Relaxed structures: Sc2InAlN4

In Sc2InAlN4, every Al atom was replaced by Ga or Y. Each began in the structure of Sc2InAlN4, and the atoms and the lattice relaxed within its symmetry.

Sc2InAlN4 (P2/m), relaxed in HSE06 (VASP):
{"group": "P2/m", "cell": {"a": 5.369, "b": 3.159, "c": 5.47, "beta": 109.57}, "sites": [["Al", "1g", 0.5, 0, 0.5], ["In", "1e", 0.5, 0.5, 0], ["N", "2m", 0.2521, 0, 0.7342], ["N", "2n", 0.257, 0.5, 0.2645], ["Sc", "1a", 0, 0, 0], ["Sc", "1f", 0, 0.5, 0.5]]}

Sc2InGaN4 (P2/m), relaxed in HSE06 (VASP):
{"group": "P2/m", "cell": {"a": 5.403, "b": 3.19, "c": 5.519, "beta": 109.75}, "sites": [["Ga", "1g", 0.5, 0, 0.5], ["In", "1e", 0.5, 0.5, 0], ["N", "2m", 0.247, 0, 0.7394], ["N", "2n", 0.2518, 0.5, 0.2585], ["Sc", "1a", 0, 0, 0], ["Sc", "1f", 0, 0.5, 0.5]]}
